Relaxed structures: BaSrPI

Films of BaSrPI with (11-20) faces were cut to different thicknesses. Each has the bulk's composition, and bare surfaces. The in-plane lattice was held at the bulk's, and all atoms relaxed.

BaSrPI (R3m), relaxed in PBEsol (Quantum ESPRESSO):
{"group": "R3m", "cell": {"a": 4.565, "c": 23.897}, "sites": [["Ba", "3a", 0, 0, 0.2326], ["I", "3a", 0, 0, 0.0049], ["P", "3a", 0, 0, 0.4958], ["Sr", "3a", 0, 0, 0.7667]]}

The (11-20) surface of BaSrPI (R3m), 4.6 Å film, relaxed in PBEsol (Quantum ESPRESSO):
8
Lattice="8.3904 0.0005 0 -2.4846 7.507 0 0 0 15.2876" pbc="T T F"
I -1.142 3.565 6.326
Ba 4.056 5.82 6.549
P 4.152 0.117 6.87
Sr 1.792 1.759 6.928
P 2.91 3.87 8.418
Sr 0.55 5.513 8.359
Ba 5.298 2.067 8.739
I -2.384 7.319 8.961

The (11-20) surface of BaSrPI (R3m), 6.9 Å film, relaxed in PBEsol (Quantum ESPRESSO):
12
Lattice="8.3904 0.0005 0 -2.4846 7.507 0 0 0 17.5752" pbc="T T F"
I -0.93 3.658 6.424
Ba 3.83 5.684 6.472
P 4.086 0.047 6.659
Sr 1.884 1.848 6.798
Ba 5.397 1.884 8.788
P 2.897 3.826 8.788
Sr 0.546 5.749 8.788
I 5.903 7.36 8.788
Sr 1.884 1.848 10.777
P 4.086 0.047 10.916
Ba 3.83 5.684 11.104
I -0.93 3.658 11.151

The (11-20) surface of BaSrPI (R3m), 9.2 Å film, relaxed in PBEsol (Quantum ESPRESSO):
16
Lattice="8.3904 0.0005 0 -2.4846 7.507 0 0 0 19.8628" pbc="T T F"
I -1.038 3.715 6.527
Ba 3.924 5.657 6.512
P 4.089 0.006 6.679
Sr 1.86 1.844 6.792
Ba 5.325 1.826 8.729
P 2.885 3.787 8.692
Sr 0.605 5.744 8.75
I -2.418 7.45 8.741
Sr 1.848 1.99 11.113
I -1.176 3.697 11.121
Ba 4.082 5.579 11.133
P 4.128 0.034 11.171
Sr 0.618 5.597 13.071
P 2.847 3.759 13.184
I -2.28 7.469 13.336
Ba 5.167 1.904 13.351
